Computed properties of InAl2NAs2 (Immm)

This crystal was built from GaAl2PAs2 (Immm; itself made from AlAs by substitution) by replacing Ga by In, then replacing P by N.

The geometry is from PBEsol (our DFT code, 420 eV cutoff) under symmetry constraints. Values from the hybrid HSE06 (our DFT code) and the machine-learned potential PET-OMAD-S follow a separate relaxation.

Computing times, on virtual CPUs of a shared AMD EPYC server
Method | k-points | One run
PBEsol (our DFT code) | 11×11×11 | 66 s on 1 CPU
r2SCAN-L (VASP) | 11×11×11 | not given
r2SCAN (our DFT code) | 11×11×11 | 52 s on 1 CPU
HSE06 (our DFT code) | 9×9×9 | 40 s on 8 CPUs
PET-OMAD-S | n/a | under 1 s on 1 CPU
One run is the wall time to compute the 6-atom cell from scratch, at fixed geometry with those k-points, plus any analysis of its bands, orbitals and charges, which differs between methods.

The cell's proportions changed by 28% as it relaxed. HSE06 tends to make a metal's bands too wide and its moments too large, so a GGA is often nearer to measurement. The density of states is a broadened average over interpolated bands, and can be 20% or more from the value at the Fermi level itself.

The crystal is orthorhombic (Immm). Its primitive cell in extended XYZ format, in Å:
6
Lattice="-3.026 0 0 0 5.1041 0 1.513 -2.552 -6.1251" pbc="T T T"
Al 0 2.552 -4.721
Al -1.513 0 -1.404
N 0 0 0
In 0 2.552 0
As 0 0 -3.791
As -1.513 2.552 -2.334

Property | Method and value
Formation energy (eV/atom) | PBEsol gives −0.154, HSE06 gives −0.098, PET-OMAD-S gives −0.154
Volume per atom (Å³) | PBEsol gives 15.77, HSE06 gives 15.81, PET-OMAD-S gives 15.84
Bulk modulus (GPa) | PBEsol gives 97, PET-OMAD-S gives 99
Density of states at E_F (states/eV per atom) | PBEsol gives 0.27, HSE06 gives 0.20
Shear modulus (GPa) | PBEsol gives 50, PET-OMAD-S gives 36
Debye temperature from elasticity (K) | PBEsol gives 389, PET-OMAD-S gives 332
Highest phonon at Γ (cm⁻¹) | PBEsol gives 385, HSE06 gives 372, PET-OMAD-S gives 363

It has no band gap in PBEsol. It has none in HSE06 either.

At 0 K, PBEsol finds no imaginary vibration at the zone centre, though r2SCAN in our DFT code finds it unstable against strain.